Relaxed structures: Zr2CN

In Zr2CN, one Zr atom in 14 was replaced by Nb or Hf. All runs used one cell of 28 atoms, in which the atoms and the lattice relaxed.

Nb substituting for Zr in Zr2CN (R-3m), 1 in 14, relaxed in PBEsol (VASP):
{"group": "R3", "cell": {"a": 8.599, "c": 15.973}, "sites": [["C", "3a", 0, 0, 0.7855], ["C", "9b", 0.0478, 0.2385, 0.4522], ["C", "9b", 0.1462, 0.7131, 0.7847], ["N", "3a", 0, 0, 0.2858], ["N", "9b", 0.046, 0.2346, 0.9531], ["N", "9b", 0.1425, 0.7139, 0.2858], ["Nb", "3a", 0, 0, 0.0415], ["Zr", "3a", 0, 0, 0.5348], ["Zr", "9b", 0.0477, 0.2382, 0.2015], ["Zr", "9b", 0.0481, 0.2396, 0.7025], ["Zr", "9b", 0.1416, 0.7121, 0.5348], ["Zr", "9b", 0.143, 0.7158, 0.0361]]}
